Relaxed structures: La3ScO6

Biaxial strain was applied to La3ScO6 in the (0001) plane. Positive strain is tensile. Indices refer to the conventional cell of the ordered crystal (R3). The atoms and the rest of the lattice relaxed, so that the only stress is the imposed one.

La3ScO6 (R3), -0.8% biaxial strain in the (0001) plane, relaxed in PBEsol (VASP):
{"group": "R3", "cell": {"a": 5.899, "c": 16.921}, "sites": [["La", "3a", 0, 0, 0.5023], ["La", "3a", 0, 0, 0.7068], ["La", "3a", 0, 0, 0.9877], ["O", "9b", 0.0481, 0.6998, 0.2654], ["O", "9b", 0.0692, 0.3705, 0.0651], ["Sc", "3a", 0, 0, 0.3116]]}

La3ScO6 (R3), +0.8% biaxial strain in the (0001) plane, relaxed in PBEsol (VASP):
{"group": "R3", "cell": {"a": 5.994, "c": 16.7}, "sites": [["La", "3a", 0, 0, 0.5022], ["La", "3a", 0, 0, 0.7067], ["La", "3a", 0, 0, 0.99], ["O", "9b", 0.0444, 0.6965, 0.2655], ["O", "9b", 0.0672, 0.3737, 0.0648], ["Sc", "3a", 0, 0, 0.3102]]}

La3ScO6 (R3), +1.6% biaxial strain in the (0001) plane, relaxed in PBEsol (VASP):
{"group": "R3", "cell": {"a": 6.042, "c": 16.595}, "sites": [["La", "3a", 0, 0, 0.009], ["La", "3a", 0, 0, 0.2933], ["La", "3a", 0, 0, 0.4978], ["O", "9b", 0.0144, 0.6382, 0.0678], ["O", "9b", 0.0246, 0.2916, 0.6021], ["Sc", "3a", 0, 0, 0.6904]]}

La3ScO6 (R3), +1.6% biaxial strain in the (0001) plane, other dimensions held, relaxed in PBEsol (VASP):
{"group": "R3", "cell": {"a": 6.042, "c": 16.809}, "sites": [["La", "3a", 0, 0, 0.0091], ["La", "3a", 0, 0, 0.2948], ["La", "3a", 0, 0, 0.4981], ["O", "9b", 0.0154, 0.6378, 0.0673], ["O", "9b", 0.0251, 0.2912, 0.6023], ["Sc", "3a", 0, 0, 0.6894]]}
